Relaxed structures: KB3S5

In KB3S5, one S atom in 20 (site 2 of 5) was replaced by As or Te. All runs used one cell of 36 atoms, in which the atoms and the lattice relaxed.

KB3S5 (P1), relaxed in r2SCAN (VASP):
36
Lattice="6.5781 0.8934 -6.0099 1.0498 -6.6184 6.0796 -7.7045 -4.6282 -6.0779" pbc="T T T"
B 0.769 -2.339 -9.123
S -0.991 -2.963 -8.674
S 0.74 -5.553 -7.927
S -1.542 -7.632 -7.488
S 1.785 -2.009 -7.488
K -0.066 -10.328 -5.992
K -2.216 -4.654 -6.027
K 3.262 -4.705 -5.993
S -4.999 -4.563 -4.277
S -3.786 -7.362 -4.247
S 1.692 -7.413 -4.213
S 0.479 -4.614 -4.242
S 5.019 -1.789 -4.214
S -0.459 -1.738 -4.248
B -4.856 -6.17 -3.434
B 0.622 -6.221 -3.399
B 3.949 -0.597 -3.4
B -3.659 -8.907 -3.078
B -0.332 -3.284 -3.079
B 5.146 -3.334 -3.045
S -5.419 -9.531 -2.629
S 3.386 -3.958 -2.595
S -2.091 -3.907 -2.63
B -6.401 -8.175 -2.059
B -3.074 -2.551 -2.06
B -0.923 -8.225 -2.025
B 2.404 -2.602 -2.025
S -0.36 -6.498 -1.883
S 2.967 -0.874 -1.883
S 5.117 -6.548 -1.848
S -2.643 -8.577 -1.443
S 0.685 -2.953 -1.444
K 2.161 -5.649 0.052
S -0.621 -5.558 1.802
S 4.856 -5.609 1.837
B -0.479 -7.165 2.645

As substituting for S (site 2 of 5) in KB3S5 (P1), 1 in 20, spin-polarized, relaxed in r2SCAN (VASP):
36
Lattice="6.54 0.8122 -6.0484 1.0511 -6.4953 6.0634 -7.7689 -4.8032 -6.3231" pbc="T T T"
B 0.691 -2.511 -9.356
S -1.093 -3.129 -8.976
S 0.627 -5.75 -8.205
S -1.662 -7.838 -7.778
S 1.681 -2.255 -7.684
K -2.257 -4.824 -6.271
K 3.181 -4.904 -6.117
S -3.933 -7.468 -4.552
S -5.044 -4.638 -4.488
S 1.687 -7.426 -4.413
S 0.428 -4.638 -4.416
S -0.536 -1.8 -4.352
S 4.986 -1.811 -4.254
B -4.951 -6.265 -3.683
B 0.654 -6.224 -3.566
B -3.76 -8.997 -3.363
B 3.934 -0.624 -3.415
B -0.366 -3.348 -3.21
B 5.098 -3.364 -3.099
S -5.51 -9.641 -2.903
S -2.097 -4.045 -2.737
S 3.333 -3.984 -2.682
B -6.488 -8.287 -2.317
B -1.02 -8.294 -2.256
B -3.127 -2.708 -2.17
B 2.36 -2.628 -2.101
S 5.001 -6.652 -1.984
S 2.962 -0.914 -1.893
S -2.766 -8.571 -1.756
As -0.164 -6.557 -1.76
S 0.631 -2.973 -1.568
K 0.004 -0.052 -0.011
K 2.231 -5.491 0.106
S -0.641 -5.491 1.78
S 4.864 -5.507 1.822
B -0.539 -7.123 2.573

As substituting for S (site 2 of 5) in KB3S5 (P1), 1 in 20, spin-polarized, relaxed in PBEsol (VASP):
36
Lattice="6.4917 0.8016 -5.988 1.0241 -6.4383 5.9783 -7.7095 -4.815 -6.2679" pbc="T T T"
B 0.687 -2.526 -9.273
S -1.091 -3.149 -8.913
S 0.604 -5.738 -8.129
S -1.674 -7.834 -7.703
S 1.647 -2.266 -7.596
K -2.235 -4.831 -6.233
S -3.914 -7.452 -4.543
S -4.99 -4.622 -4.462
S 1.659 -7.397 -4.413
S 0.43 -4.613 -4.394
S -0.532 -1.808 -4.328
S 4.949 -1.801 -4.232
B -4.921 -6.251 -3.663
B 0.64 -6.201 -3.545
B -3.742 -8.965 -3.351
B 3.905 -0.62 -3.38
B -0.366 -3.345 -3.186
B 5.055 -3.346 -3.083
S -5.487 -9.62 -2.912
S -2.09 -4.053 -2.729
S 3.294 -3.976 -2.693
B -6.455 -8.266 -2.305
B -1.027 -8.256 -2.248
B -3.112 -2.714 -2.143
B 2.332 -2.623 -2.082
S 4.935 -6.61 -1.979
S 2.925 -0.908 -1.866
S -2.771 -8.532 -1.743
As -0.181 -6.516 -1.737
S 0.607 -2.975 -1.543
K -3.335 -5.704 -0.087
K 0.014 -0.064 -0.023
K 2.22 -5.456 0.076
S -0.627 -5.442 1.735
S 4.835 -5.442 1.782
B -0.551 -7.076 2.522

Te substituting for S (site 2 of 5) in KB3S5 (P1), 1 in 20, relaxed in r2SCAN (VASP):
36
Lattice="6.5461 0.8306 -6.0717 1.0524 -6.5407 6.0936 -7.7961 -4.8376 -6.3581" pbc="T T T"
B 0.664 -2.519 -9.404
S -1.099 -3.196 -9.019
S 0.602 -5.79 -8.191
S -1.69 -7.888 -7.807
S 1.696 -2.173 -7.788
K -2.299 -4.969 -6.28
K 3.153 -4.822 -6.206
S 1.584 -7.502 -4.493
S -5.078 -4.707 -4.484
S 0.457 -4.622 -4.489
S -3.858 -7.501 -4.422
S -0.435 -1.712 -4.374
S 4.981 -1.806 -4.239
B 0.646 -6.223 -3.654
B -4.95 -6.312 -3.626
B 3.912 -0.632 -3.403
B -3.769 -9.088 -3.297
B -0.363 -3.311 -3.297
B 5.102 -3.368 -3.099
S -2.152 -3.94 -2.972
S -5.543 -9.699 -2.901
S 3.34 -4.013 -2.689
B -6.514 -8.347 -2.301
B -3.134 -2.633 -2.298
B -1.059 -8.507 -2.168
B 2.338 -2.67 -2.123
S 5.069 -6.64 -1.997
S 2.908 -0.948 -1.907
Te -0.359 -6.508 -1.743
S -2.787 -8.847 -1.64
S 0.601 -3.037 -1.612
K 0.007 -0.076 -0.001
K 2.318 -5.596 0.083
S -0.622 -5.485 1.788
S 4.862 -5.548 1.882
B -0.478 -7.116 2.578

Te substituting for S (site 2 of 5) in KB3S5 (P1), 1 in 20, relaxed in PBEsol (VASP):
36
Lattice="6.4944 0.9395 -6.0547 1.0545 -6.6121 6.1953 -7.7376 -4.6631 -6.2329" pbc="T T T"
B 0.655 -2.334 -9.292
S -1.104 -3.006 -8.905
S 0.588 -5.538 -8.022
S 1.664 -1.955 -7.681
S -1.695 -7.629 -7.6
K -2.289 -4.692 -6.169
K 3.135 -4.544 -6.091
S -5.029 -4.63 -4.364
S 0.454 -4.569 -4.384
S 1.583 -7.439 -4.321
S -0.444 -1.701 -4.345
S -3.806 -7.41 -4.244
S 4.961 -1.778 -4.19
B -4.907 -6.215 -3.476
B 0.649 -6.145 -3.51
B 3.892 -0.593 -3.375
B -0.366 -3.254 -3.218
B -3.73 -8.961 -3.088
B 5.07 -3.306 -3.018
S -2.146 -3.884 -2.87
S -5.502 -9.575 -2.701
S 3.309 -3.95 -2.626
B -3.115 -2.55 -2.223
B -6.467 -8.209 -2.116
B 2.317 -2.593 -2.066
B -1.047 -8.365 -1.964
S 5.039 -6.513 -1.851
S 2.885 -0.868 -1.875
Te -0.334 -6.359 -1.581
S 0.582 -2.944 -1.544
S -2.776 -8.684 -1.43
K -6.671 -11.248 -0.05
K 2.341 -5.438 0.179
S -0.588 -5.534 1.878
S 4.852 -5.595 1.989
B -0.464 -7.15 2.695
